AgSrAsS3 (Cc)

AgSrAsS3 was built from AgHgAsS3 (Cc) by replacing Hg by Sr.

Method
We optimised the atoms and lattice with plane-wave PBE in VASP, keeping the symmetry. We then ran the hybrid HSE06@PBE (GPAW) and SCAN (GPAW) on the result.

Computing times, on virtual CPUs of a shared server
Method | k-points | One run
PBE (VASP) | 6×6×5 | not given
SCAN (GPAW) | 6×6×5 | 7.7 min on 8 CPUs
HSE06@PBE (GPAW) | 4×4×3 | 7.3 min on 8 CPUs
One run is the wall time to compute the 12-atom cell from scratch, at fixed geometry with those k-points, plus any analysis of its bands, orbitals and charges, which differs between methods.

The formation energy's elemental references include the S8 molecule. In PBE, the valence edge lies off the points of symmetry and was only roughly located, which at times puts the hole mass 10% or more off.

Structure
The crystal is monoclinic (Cc). Its primitive cell in extended XYZ format, in Å:
12
Lattice="1.2719 -3.163 -6.2327 1.2719 -3.163 6.2327 -7.5471 0.0006 0" pbc="T T T"
S -5.996 -2.424 4.731
S -2.222 -2.424 -4.731
S -2.242 -3.144 3.764
S -2.314 -2.533 0.377
S -6.088 -2.532 -0.377
S -6.016 -3.144 -3.764
As -4.637 -3.31 -1.937
As -0.863 -3.31 1.937
Ag -4.343 -3.192 -5.918
Ag -0.57 -3.193 5.918
Sr -4.695 -3.364 2.098
Sr -0.921 -3.364 -2.098

Properties
Band gap (eV): PBE gives 1.99, HSE06@PBE gives 2.99, SCAN gives 2.25
Formation energy (eV/atom): PBE gives −0.770
Volume per atom (Å³): PBE gives 24.80
Harmonic-mean electron mass (m_e): PBE gives 0.688, SCAN gives 0.718
Harmonic-mean hole mass (m_e): PBE gives 2.14, SCAN gives 2.13

In PBE the gap is indirect; the valence edge is mainly S p and Ag d. With 8×8×6 k-points in place of 6×6×5, PBE gives a harmonic-mean hole mass of 1.71 m_e. The machine-learned potential MACE-MPA-0 has no result, as it relaxes the crystal to another structure.